Relaxed structures: Ga3AlO6

Hydrostatic pressure was applied to Ga3AlO6. The atoms and the lattice relaxed at each pressure.

Ga3AlO6 (Cm), at 2.5 GPa, relaxed in PBE (Quantum ESPRESSO):
{"group": "Cm", "cell": {"a": 12.226, "b": 3.026, "c": 5.814, "beta": 103.95}, "sites": [["Al", "2a", 0.1593, 0.5, 0.3152], ["Ga", "2a", 0.094, 0, 0.7991], ["Ga", "2a", 0.3407, 0, 0.6834], ["Ga", "2a", 0.4114, 0.5, 0.2062], ["O", "2a", 0.0013, 0.5, 0.2578], ["O", "2a", 0.0038, 0.5, 0.7434], ["O", "2a", 0.1636, 0, 0.1185], ["O", "2a", 0.1713, 0, 0.5542], ["O", "2a", 0.3229, 0.5, 0.4305], ["O", "2a", 0.3317, 0.5, 0.8916]]}

Ga3AlO6 (Cm), at 5 GPa, relaxed in PBE (Quantum ESPRESSO):
{"group": "Cm", "cell": {"a": 12.149, "b": 3.013, "c": 5.794, "beta": 103.95}, "sites": [["Al", "2a", 0.3404, 0, 0.6847], ["Ga", "2a", 0.089, 0, 0.7945], ["Ga", "2a", 0.1595, 0.5, 0.3165], ["Ga", "2a", 0.4053, 0.5, 0.2003], ["O", "2a", 0.1701, 0, 0.1085], ["O", "2a", 0.1766, 0, 0.5683], ["O", "2a", 0.3292, 0.5, 0.447], ["O", "2a", 0.335, 0.5, 0.8812], ["O", "2a", 0.4961, 0, 0.2557], ["O", "2a", 0.4987, 0, 0.7434]]}

Ga3AlO6 (Cm), at 7.5 GPa, relaxed in PBE (Quantum ESPRESSO):
{"group": "Cm", "cell": {"a": 12.072, "b": 3.001, "c": 5.776, "beta": 103.95}, "sites": [["Al", "2a", 0.3402, 0, 0.6845], ["Ga", "2a", 0.0896, 0, 0.7953], ["Ga", "2a", 0.1595, 0.5, 0.3164], ["Ga", "2a", 0.4046, 0.5, 0.1996], ["O", "2a", 0.1718, 0, 0.1087], ["O", "2a", 0.1762, 0, 0.5671], ["O", "2a", 0.3297, 0.5, 0.4482], ["O", "2a", 0.3336, 0.5, 0.8808], ["O", "2a", 0.496, 0, 0.2547], ["O", "2a", 0.4987, 0, 0.7448]]}

Ga3AlO6 (Cm), at 10 GPa, relaxed in PBE (Quantum ESPRESSO):
{"group": "Cm", "cell": {"a": 11.995, "b": 2.989, "c": 5.76, "beta": 103.96}, "sites": [["Al", "2a", 0.16, 0.5, 0.3157], ["Ga", "2a", 0.0963, 0, 0.8013], ["Ga", "2a", 0.3404, 0, 0.6836], ["Ga", "2a", 0.4097, 0.5, 0.2037], ["O", "2a", 0.0011, 0.5, 0.2538], ["O", "2a", 0.0042, 0.5, 0.7465], ["O", "2a", 0.1679, 0, 0.1198], ["O", "2a", 0.1697, 0, 0.5505], ["O", "2a", 0.3244, 0.5, 0.4342], ["O", "2a", 0.3264, 0.5, 0.8908]]}
